Crystal record: W2Mo8Cr (C2/m)

The starting structure is a calculated one from the Alexandria database (agm005850200).

Our DFT code relaxed the cell in r2SCAN, with our DFT code's soft PAW datasets, plane waves to 500 eV, Gaussian smearing of 0.1 eV. That geometry also served for the hybrid HSE06 (our DFT code). A copy was also relaxed with PBEsol (our DFT code).

Computing times, on virtual CPUs of a shared AMD EPYC server
Method | k-points | One run
r2SCAN (our DFT code) | 11×5×11 | 1.8 min on 2 CPUs
r2SCAN (VASP) | 11×5×11 | not given
PBEsol (our DFT code) | 11×5×11 | 1.9 min on 1 CPU
r2SCAN+rVV10 (our DFT code) | 11×5×11 | 88 s on 2 CPUs
OFR2 (VASP) | 11×5×11 | not given
HSE06 (our DFT code) | 10×5×10 | 85 s on 16 CPUs
One run is the wall time to compute the 11-atom cell from scratch, at fixed geometry with those k-points, plus any analysis of its bands, orbitals and charges, which differs between methods.

The properties listed below are for a state with no moment on Cr. HSE06 tends to make a metal's bands too wide and its moments too large, so a GGA is often nearer to measurement. The density of states is a broadened average over interpolated bands, and can be 20% or more from the value at the Fermi level itself.

Formation energy (eV/atom): r2SCAN gives 0.051, PBEsol gives 0.024
Volume per atom (Å³): r2SCAN gives 15.34, PBEsol gives 15.06
Bulk modulus (GPa): PBEsol gives 285
Density of states within 0.4 eV of E_F (states/eV per atom): r2SCAN gives 0.59, HSE06 gives 0.46, PBEsol gives 0.66
Shear modulus (GPa): PBEsol gives 127
Debye temperature from elasticity (K): PBEsol gives 441

It has no band gap in r2SCAN, and the states at the Fermi level are mainly Mo d. It has none in HSE06 either.

At 0 K, PBEsol finds no imaginary vibration at the zone centre. In r2SCAN it is unstable against its elements.

The crystal is monoclinic (C2/m). Its primitive cell in extended XYZ format, in Å:
11
Lattice="0 3.1315 0 -1.8632 0 6.7535 7.9769 -1.5658 0.013" pbc="T T T"
Cr 0 0 0
Mo 0.593 0 3.053
Mo 5.521 1.566 3.713
Mo 1.186 0 6.148
Mo 4.927 1.566 0.619
Mo 4.318 0 5.557
Mo 1.796 1.566 1.209
Mo 6.767 0 1.819
Mo -0.654 1.566 4.947
W 3.677 0 2.458
W 2.437 1.566 4.309